Relaxed structures: HfAuCu4

Biaxial strain was applied to HfAuCu4 in the (001) plane. Positive strain is tensile. The atoms and the rest of the lattice relaxed, so that the only stress is the imposed one.

HfAuCu4 (F-43m), -1% biaxial strain in the (001) plane, relaxed in r2SCAN:
{"group": "I-4m2", "cell": {"a": 4.822, "c": 6.953}, "sites": [["Au", "2d", 0, 0.5, 0.75], ["Cu", "8i", 0, 0.2493, 0.3749], ["Hf", "2a", 0, 0, 0]]}

HfAuCu4 (F-43m), -1% biaxial strain in the (001) plane, relaxed in PBEsol:
{"group": "I-4m2", "cell": {"a": 4.799, "c": 6.92}, "sites": [["Au", "2d", 0, 0.5, 0.75], ["Cu", "8i", 0, 0.2493, 0.3749], ["Hf", "2a", 0, 0, 0]]}

HfAuCu4 (F-43m), -1% biaxial strain in the (001) plane, relaxed in r2SCAN+SOC:
{"group": "I-4m2", "cell": {"a": 4.818, "c": 6.946}, "sites": [["Au", "2d", 0, 0.5, 0.75], ["Cu", "8i", 0, 0.2493, 0.3749], ["Hf", "2a", 0, 0, 0]]}

HfAuCu4 (F-43m), -1% biaxial strain in the (001) plane, relaxed in HSE06:
{"group": "I-4m2", "cell": {"a": 4.858, "c": 7.002}, "sites": [["Au", "2d", 0, 0.5, 0.75], ["Cu", "8i", 0, 0.2492, 0.3749], ["Hf", "2a", 0, 0, 0]]}

HfAuCu4 (F-43m), +1% biaxial strain in the (001) plane, relaxed in r2SCAN:
{"group": "I-4m2", "cell": {"a": 4.92, "c": 6.827}, "sites": [["Au", "2d", 0, 0.5, 0.75], ["Cu", "8i", 0, 0.25, 0.3755], ["Hf", "2a", 0, 0, 0]]}

HfAuCu4 (F-43m), +1% biaxial strain in the (001) plane, relaxed in PBEsol:
{"group": "I-4m2", "cell": {"a": 4.896, "c": 6.793}, "sites": [["Au", "2d", 0, 0.5, 0.75], ["Cu", "8i", 0, 0.25, 0.3755], ["Hf", "2a", 0, 0, 0]]}

HfAuCu4 (F-43m), +1% biaxial strain in the (001) plane, relaxed in r2SCAN+SOC:
{"group": "I-4m2", "cell": {"a": 4.915, "c": 6.82}, "sites": [["Au", "2c", 0, 0.5, 0.25], ["Cu", "8i", 0, 0.25, 0.6245], ["Hf", "2a", 0, 0, 0]]}

HfAuCu4 (F-43m), +1% biaxial strain in the (001) plane, relaxed in HSE06:
{"group": "I-4m2", "cell": {"a": 4.956, "c": 6.881}, "sites": [["Au", "2d", 0, 0.5, 0.75], ["Cu", "8i", 0, 0.2499, 0.3756], ["Hf", "2a", 0, 0, 0]]}

HfAuCu4 (F-43m), +2% biaxial strain in the (001) plane, relaxed in r2SCAN:
{"group": "I-4m2", "cell": {"a": 4.968, "c": 6.767}, "sites": [["Au", "2c", 0, 0.5, 0.25], ["Cu", "8i", 0, 0.2504, 0.6241], ["Hf", "2a", 0, 0, 0]]}

HfAuCu4 (F-43m), +2% biaxial strain in the (001) plane, relaxed in PBEsol:
{"group": "I-4m2", "cell": {"a": 4.945, "c": 6.733}, "sites": [["Au", "2d", 0, 0.5, 0.75], ["Cu", "8i", 0, 0.2504, 0.3759], ["Hf", "2a", 0, 0, 0]]}

HfAuCu4 (F-43m), +2% biaxial strain in the (001) plane, relaxed in r2SCAN+SOC:
{"group": "I-4m2", "cell": {"a": 4.964, "c": 6.759}, "sites": [["Au", "2d", 0, 0.5, 0.75], ["Cu", "8i", 0, 0.2504, 0.3759], ["Hf", "2a", 0, 0, 0]]}

HfAuCu4 (F-43m), +2% biaxial strain in the (001) plane, relaxed in HSE06:
{"group": "I-4m2", "cell": {"a": 5.005, "c": 6.826}, "sites": [["Au", "2d", 0, 0.5, 0.75], ["Cu", "8i", 0, 0.2503, 0.3759], ["Hf", "2a", 0, 0, 0]]}

HfAuCu4 (F-43m), +2% biaxial strain in the (001) plane, other dimensions held, relaxed in r2SCAN:
{"group": "I-4m2", "cell": {"a": 4.968, "c": 6.889}, "sites": [["Au", "2c", 0, 0.5, 0.25], ["Cu", "8i", 0, 0.25, 0.6245], ["Hf", "2a", 0, 0, 0]]}

HfAuCu4 (F-43m), +2% biaxial strain in the (001) plane, other dimensions held, relaxed in PBEsol:
{"group": "I-4m2", "cell": {"a": 4.945, "c": 6.856}, "sites": [["Au", "2d", 0, 0.5, 0.75], ["Cu", "8i", 0, 0.25, 0.3755], ["Hf", "2a", 0, 0, 0]]}

HfAuCu4 (F-43m), +2% biaxial strain in the (001) plane, other dimensions held, relaxed in r2SCAN+SOC:
{"group": "I-4m2", "cell": {"a": 4.964, "c": 6.882}, "sites": [["Au", "2d", 0, 0.5, 0.75], ["Cu", "8i", 0, 0.25, 0.3755], ["Hf", "2a", 0, 0, 0]]}

HfAuCu4 (F-43m), +2% biaxial strain in the (001) plane, other dimensions held, relaxed in HSE06:
{"group": "I-4m2", "cell": {"a": 5.005, "c": 6.94}, "sites": [["Au", "2d", 0, 0.5, 0.75], ["Cu", "8i", 0, 0.25, 0.3756], ["Hf", "2a", 0, 0, 0]]}
